Tetragonal V2ZnAl from first principles

V2ZnAl was built from Mn2ZnAl (P4/mmm; itself made from MnZn by substitution) by replacing Mn by V.

PBEsol: plane-wave DFT (VASP), gave the structure
SevenNet-l3i5: machine-learned potential, relaxed for itself

Computing times, on virtual CPUs of a shared server
Method | k-points | One run
PBEsol (VASP) | 14×14×6 | 91 s on 1 CPU
SCAN (VASP) | 14×14×6 | 10 min on 1 CPU
SevenNet-l3i5 | n/a | under 1 s on 1 CPU
One run is the wall time to compute the 4-atom cell from scratch, at fixed geometry with those k-points, plus any analysis of its bands, orbitals and charges, which differs between methods.

The density of states is a broadened average over interpolated bands, and can be 20% or more from the value at the Fermi level itself. The Fermi velocity is from interpolated bands, which at times puts it 10 to 20% too low.

Property | PBEsol | SevenNet-l3i5
Formation energy (eV/atom) | −0.122 | −0.121
Volume per atom (Å³) | 13.47 | 14.12
Bulk modulus (GPa) | n/a | 164
Density of states at E_F (states/eV per atom) | 0.73 | n/a
Mean Fermi velocity (10⁵ m/s) | 2.8 | n/a

It has no band gap in PBEsol, and the states at the Fermi level are mainly V d.

At 0 K, SevenNet-l3i5 finds no imaginary vibration in a supercell of 64 atoms.

The crystal is tetragonal (P4/mmm). Its primitive cell in POSCAR format:
V2ZnAl
1.0
1.8277 0 1.8277
1.8277 0 -1.8277
0 8.0643 0
Al V Zn
1 2 1
Direct
0.5 0.5 0.5
0 0 0.7491
0 0 0.2509
0.5 0.5 0